Relaxed structures: YSc2In3N6

The Sc and Y atoms of YSc2In3N6 were arranged in different patterns on the sites that they share. All patterns used one cell of 24 atoms with 6 of these sites, and the atoms and the lattice relaxed.

YSc2In3N6 (P4mm), P4mm order with 40% unlike pairs, relaxed in PBEsol:
{"group": "P4mm", "cell": {"a": 3.287, "c": 13.826}, "sites": [["In", "1a", 0, 0, 0.3386], ["In", "1a", 0, 0, 0.6661], ["In", "1b", 0.5, 0.5, 0.1723], ["N", "1a", 0, 0, 0.1725], ["N", "1a", 0, 0, 0.5016], ["N", "1a", 0, 0, 0.8293], ["N", "1b", 0.5, 0.5, 0.3375], ["N", "1b", 0.5, 0.5, 0.6638], ["N", "1b", 0.5, 0.5, 0.9895], ["Sc", "1b", 0.5, 0.5, 0.5029], ["Sc", "1b", 0.5, 0.5, 0.8273], ["Y", "1a", 0, 0, 0.9987]]}

YSc2In3N6 (P4mm), P4mm order with 0% unlike pairs, relaxed in PBEsol:
{"group": "P4mm", "cell": {"a": 3.288, "c": 13.823}, "sites": [["In", "1a", 0, 0, 0.1603], ["In", "1b", 0.5, 0.5, 0.3268], ["In", "1b", 0.5, 0.5, 0.6751], ["N", "1a", 0, 0, 0.3255], ["N", "1a", 0, 0, 0.6765], ["N", "1a", 0, 0, 0.9945], ["N", "1b", 0.5, 0.5, 0.1606], ["N", "1b", 0.5, 0.5, 0.5012], ["N", "1b", 0.5, 0.5, 0.8418], ["Sc", "1a", 0, 0, 0.8386], ["Sc", "1b", 0.5, 0.5, 0.9982], ["Y", "1a", 0, 0, 0.501]]}
